Crystal record: LuAgPF (R3m)

This crystal was modelled from LuAgNF (R3m; itself made from SrO by substitution) by replacing N by P.

The geometry is from PBE+D3(BJ) (VASP, 520 eV cutoff) under symmetry constraints. Single-point runs followed with the hybrid HSE06@PBE (GPAW). Values from the machine-learned potential PET-MAD-S 1.6+D3(BJ) follow a separate relaxation.

Computing times, on virtual CPUs of a shared server
Method | k-points | One run
PBE+D3(BJ) (VASP) | 9×9×9 | not given
MS2 (VASP) | 9×9×9 | not given
HSE06@PBE (GPAW) | 5×5×5 | 5.6 min on 4 CPUs
PET-MAD-S 1.6+D3(BJ) | n/a | under 1 s on 1 CPU
One run is the wall time to compute the 4-atom cell from scratch, at fixed geometry with those k-points, plus any analysis of its bands, orbitals and charges, which differs between methods.

The cell's proportions changed by 67% as it relaxed. A machine-learned potential finds that this structure, once disturbed, distorts and gains at least 76 meV per atom. The HSE06@PBE k-mesh misses a band edge, which was reached by a step of 0.12 eV along the PBE+D3(BJ) bands. The formation energy's elemental references include orthorhombic P. PBE+D3(BJ) (VASP): With the Lu_3 pseudopotential, Lu's bonds to O and F come out up to about 1% shorter than in all-electron runs with the same functional, and volumes up to 4% smaller.

data_LuAgPF
_symmetry_space_group_name_H-M 'R3m'
_symmetry_Int_Tables_number 160
_cell_length_a 4.104
_cell_length_b 4.104
_cell_length_c 13.473
_cell_angle_alpha 90
_cell_angle_beta 90
_cell_angle_gamma 120
loop_
_atom_site_label
_atom_site_fract_x
_atom_site_fract_y
_atom_site_fract_z
P1 0 0 0.0153
F1 0 0 0.5275
Ag1 0 0 0.7271
Lu1 0 0 0.2302

Method | Band gap (eV) | Formation energy (eV/atom) | Volume per atom (Å³) | Bulk modulus (GPa)
PBE+D3(BJ) | 0.44 | −1.571 | 16.38 | n/a
HSE06@PBE | 1.18 | n/a | n/a | n/a
PET-MAD-S 1.6+D3(BJ) | n/a | −1.737 | 16.21 | 96

In PBE+D3(BJ) the gap is indirect.

At 0 K, PBE+D3(BJ) finds no imaginary vibration at the zone centre, though PET-MAD-S 1.6+D3(BJ) finds it unstable, with imaginary vibration in a supercell of 32 atoms (down to 65i cm⁻¹).